TaTiGe2 (P2/m)

TaTiGe2 was built from HfTiGe2 (Pm; itself made from TiSi by substitution) by replacing Hf by Ta.

How was it computed?
The geometry is from r2SCAN (500 eV cutoff) under symmetry constraints. Values from the hybrid HSE06 follow a separate relaxation.

Computing times, on virtual CPUs of a shared Intel Xeon server
Method | k-points | One run
r2SCAN | 12×9×6 | 73 s on 1 CPU
r2SCAN+SOC | 12×9×6 | 1.9 min on 2 CPUs
HSE06 | 10×7×5 | 84 s on 2 CPUs
PBEsol+DMFT (w2dynamics) | 12×10×6 | not given
One run is the wall time to compute the 4-atom cell from scratch, at fixed geometry with those k-points, plus any analysis of its bands, orbitals and charges, which differs between methods. DMFT's k-points and times are for primitive cells, which can have fewer atoms, and one run covers its bands and all the iterations of its loop.

A machine-learned potential finds that this structure, once disturbed, distorts and gains at least 10 meV per atom. The plasma energy is the unscreened one, from the bands' slopes on the Fermi surface, which was sampled on a fine grid of its own, and not on the k-mesh. It is not the plasmon's energy, which is shifted by transitions between bands. Among metals that have been measured, Drude fits to optical data mostly come within 10% of such values for simple and noble metals. They are up to about 40% lower for transition metals and their compounds, and lower still for strongly correlated ones. The mean over directions is a root mean square. Spin-orbit coupling can matter with Ta: in tests on metals with 5d elements, it lowered the plasma energy by 5% typically and 17% at most. The product ρλ of resistivity and mean free path follows from the Fermi surface alone, which was sampled on a fine grid of its own, and not on the k-mesh. It assumes one mean free path λ for all electrons, and gives neither ρ nor λ by itself. The smaller it is, the less resistivity a thin film's or wire's surfaces add. As a guide to real films it is rough: among metals that have been measured, fits to resistivity against thickness match it for some, and are larger for most, at times tenfold. The mean over directions is a harmonic one. Spin-orbit coupling can matter with Ta: in tests on W and Pt, it raised ρλ by 10 to 25%. HSE06 tends to make a metal's bands too wide and its moments too large, so a GGA is often nearer to measurement.

Where are the atoms?
The crystal is monoclinic (P2/m). Its primitive cell in POSCAR format:
TaTiGe2
1.0
2.9913 0 -0.1351
0 3.7708 0
-1.2691 0 5.8402
Ti Ge Ta
1 2 1
Direct
0.9492 0 0.0254
0.4371 0.5 0.2717
0.4614 0.5 0.779
0.9492 0 0.5254

What is known of its stability?
At 0 K, PBEsol in a DFT program finds no imaginary vibration at the zone centre, though the machine-learned potential PET-OMat-S finds a vibration that is very soft or unstable.

What does the calculation predict?
Property | Method and value
Formation energy (eV/atom) | r2SCAN gives −0.288, HSE06 gives −0.338
Volume per atom (Å³) | r2SCAN gives 16.31, HSE06 gives 16.27
Drude plasma energy (mean over directions), in eV | r2SCAN gives 5.22
Resistivity times mean free path, ρλ (mean over directions), in 10⁻¹⁶ Ω m² | r2SCAN gives 11.8

It has no band gap in r2SCAN, and the states at the Fermi level are mainly Ti d and Ta d. It has none in HSE06 either. Dynamical mean-field theory (PBEsol+DMFT in w2dynamics; U = 3.7 eV and J = 0.57 eV on Ti d) describes the paramagnet at 600 K. Such results depend on U and J. The paramagnet is a Fermi liquid. It has a mass enhancement of 1.1 and no large unscreened d moment.